Relaxed structures: ZrSiC2

In ZrSiC2, one C atom in 14 (3-fold site) was replaced by N, P or As. All runs used one cell of 28 atoms, in which the atoms and the lattice relaxed.

N substituting for C (3-fold site) in ZrSiC2 (R3m), 1 in 14, relaxed in PBEsol (VASP):
{"group": "R3", "cell": {"a": 8.639, "c": 16.982}, "sites": [["C", "3a", 0, 0, 0.2723], ["C", "9b", 0.048, 0.8108, 0.9394], ["C", "9b", 0.0508, 0.8097, 0.4612], ["C", "9b", 0.1414, 0.4251, 0.7946], ["C", "9b", 0.1472, 0.4326, 0.2739], ["N", "3a", 0, 0, 0.7987], ["Si", "3a", 0, 0, 0.1609], ["Si", "9b", 0.0475, 0.808, 0.8299], ["Si", "9b", 0.1435, 0.4283, 0.162], ["Zr", "3a", 0, 0, 0.6665], ["Zr", "9b", 0.047, 0.8093, 0.328], ["Zr", "9b", 0.1425, 0.4275, 0.6614]]}

P substituting for C (3-fold site) in ZrSiC2 (R3m), 1 in 14, relaxed in PBEsol (VASP):
{"group": "R3", "cell": {"a": 8.79, "c": 17.099}, "sites": [["C", "3a", 0, 0, 0.2766], ["C", "9b", 0.0386, 0.8083, 0.4634], ["C", "9b", 0.0464, 0.8047, 0.943], ["C", "9b", 0.1299, 0.4161, 0.2713], ["C", "9b", 0.1477, 0.4351, 0.7957], ["P", "3a", 0, 0, 0.7871], ["Si", "3a", 0, 0, 0.1646], ["Si", "9b", 0.0542, 0.7824, 0.8338], ["Si", "9b", 0.1365, 0.4268, 0.161], ["Zr", "3a", 0, 0, 0.6377], ["Zr", "9b", 0.0514, 0.8121, 0.3307], ["Zr", "9b", 0.143, 0.4296, 0.6625]]}

As substituting for C (3-fold site) in ZrSiC2 (R3m), 1 in 14, relaxed in PBEsol (VASP):
{"group": "R3", "cell": {"a": 8.827, "c": 16.977}, "sites": [["As", "3a", 0, 0, 0.7719], ["C", "3a", 0, 0, 0.2799], ["C", "9b", 0.0368, 0.8124, 0.4692], ["C", "9b", 0.0447, 0.8033, 0.9442], ["C", "9b", 0.1225, 0.4042, 0.2723], ["C", "9b", 0.1536, 0.4371, 0.7967], ["Si", "3a", 0, 0, 0.168], ["Si", "9b", 0.0521, 0.7796, 0.8354], ["Si", "9b", 0.1277, 0.416, 0.1607], ["Zr", "3a", 0, 0, 0.603], ["Zr", "9b", 0.0507, 0.8115, 0.3339], ["Zr", "9b", 0.1429, 0.4302, 0.6633]]}
